Relaxed structures: Sn2GeSiO8

Biaxial strain was applied to Sn2GeSiO8 in the (001) plane. Positive strain is tensile. Indices refer to the conventional cell of the ordered crystal (Cmm2). On the tetragonal axes of the simpler crystal in which Si and Ge aren't told apart, (001) is of the type {001}. The atoms and the rest of the lattice relaxed, so that the only stress is the imposed one.

Sn2GeSiO8 (Cmm2), -1% biaxial strain in the (001) plane, relaxed in PBE (VASP):
{"group": "Cmm2", "cell": {"a": 6.421, "b": 6.437, "c": 6.105}, "sites": [["Ge", "2a", 0, 0, 0.4882], ["O", "4d", 0.1816, 0.5, 0.029], ["O", "4d", 0.1947, 0.5, 0.4726], ["O", "4e", 0, 0.1854, 0.7334], ["O", "4e", 0, 0.2103, 0.265], ["Si", "2b", 0, 0.5, 0.2571], ["Sn", "2a", 0, 0, 0.0106], ["Sn", "2b", 0, 0.5, 0.7441]]}

Sn2GeSiO8 (Cmm2), +1% biaxial strain in the (001) plane, relaxed in PBE (VASP):
{"group": "Cmm2", "cell": {"a": 6.551, "b": 6.567, "c": 6.033}, "sites": [["Ge", "2a", 0, 0, 0.489], ["O", "4d", 0.1808, 0.5, 0.0295], ["O", "4d", 0.1923, 0.5, 0.472], ["O", "4e", 0, 0.1853, 0.7331], ["O", "4e", 0, 0.2075, 0.2653], ["Si", "2b", 0, 0.5, 0.2567], ["Sn", "2a", 0, 0, 0.01], ["Sn", "2b", 0, 0.5, 0.7445]]}

Sn2GeSiO8 (Cmm2), +2% biaxial strain in the (001) plane, relaxed in PBE (VASP):
{"group": "Cmm2", "cell": {"a": 6.616, "b": 6.632, "c": 6.001}, "sites": [["Ge", "2a", 0, 0, 0.5107], ["O", "4d", 0.1802, 0.5, 0.9703], ["O", "4d", 0.1907, 0.5, 0.5283], ["O", "4e", 0, 0.1851, 0.267], ["O", "4e", 0, 0.2058, 0.7345], ["Si", "2b", 0, 0.5, 0.7434], ["Sn", "2a", 0, 0, 0.9903], ["Sn", "2b", 0, 0.5, 0.2553]]}

Sn2GeSiO8 (Cmm2), +2% biaxial strain in the (001) plane, other dimensions held, relaxed in PBE (VASP):
{"group": "Cmm2", "cell": {"a": 6.616, "b": 6.632, "c": 6.068}, "sites": [["Ge", "2a", 0, 0, 0.511], ["O", "4d", 0.18, 0.5, 0.9703], ["O", "4d", 0.1905, 0.5, 0.5283], ["O", "4e", 0, 0.1848, 0.2668], ["O", "4e", 0, 0.2056, 0.7347], ["Si", "2b", 0, 0.5, 0.7433], ["Sn", "2a", 0, 0, 0.9901], ["Sn", "2b", 0, 0.5, 0.2555]]}
